Relaxed structures: ZnS

Biaxial strain was applied to ZnS in the (0001) plane. Positive strain is tensile. The atoms and the rest of the lattice relaxed, so that the only stress is the imposed one.

ZnS (P63mc), -2.4% biaxial strain in the (0001) plane, relaxed in PBE (VASP):
{"group": "P6_3mc", "cell": {"a": 3.754, "c": 6.396}, "sites": [["S", "2b", "1/3", "2/3", 0.1261], ["Zn", "2b", "1/3", "2/3", 0.4936]]}

ZnS (P63mc), -1.2% biaxial strain in the (0001) plane, relaxed in PBE (VASP):
{"group": "P6_3mc", "cell": {"a": 3.8, "c": 6.351}, "sites": [["S", "2b", "1/3", "2/3", 0.1243], ["Zn", "2b", "1/3", "2/3", 0.4954]]}

ZnS (P63mc), +1.2% biaxial strain in the (0001) plane, relaxed in PBE (VASP):
{"group": "P6_3mc", "cell": {"a": 3.893, "c": 6.265}, "sites": [["S", "2b", "1/3", "2/3", 0.121], ["Zn", "2b", "1/3", "2/3", 0.4987]]}

ZnS (P63mc), +2.4% biaxial strain in the (0001) plane, relaxed in PBE (VASP):
{"group": "P6_3mc", "cell": {"a": 3.939, "c": 6.224}, "sites": [["S", "2b", "1/3", "2/3", 0.1195], ["Zn", "2b", "1/3", "2/3", 0.5002]]}

ZnS (P63mc), +2.4% biaxial strain in the (0001) plane, other dimensions held, relaxed in PBE (VASP):
{"group": "P6_3mc", "cell": {"a": 3.939, "c": 6.308}, "sites": [["S", "2b", "1/3", "2/3", 0.1207], ["Zn", "2b", "1/3", "2/3", 0.499]]}
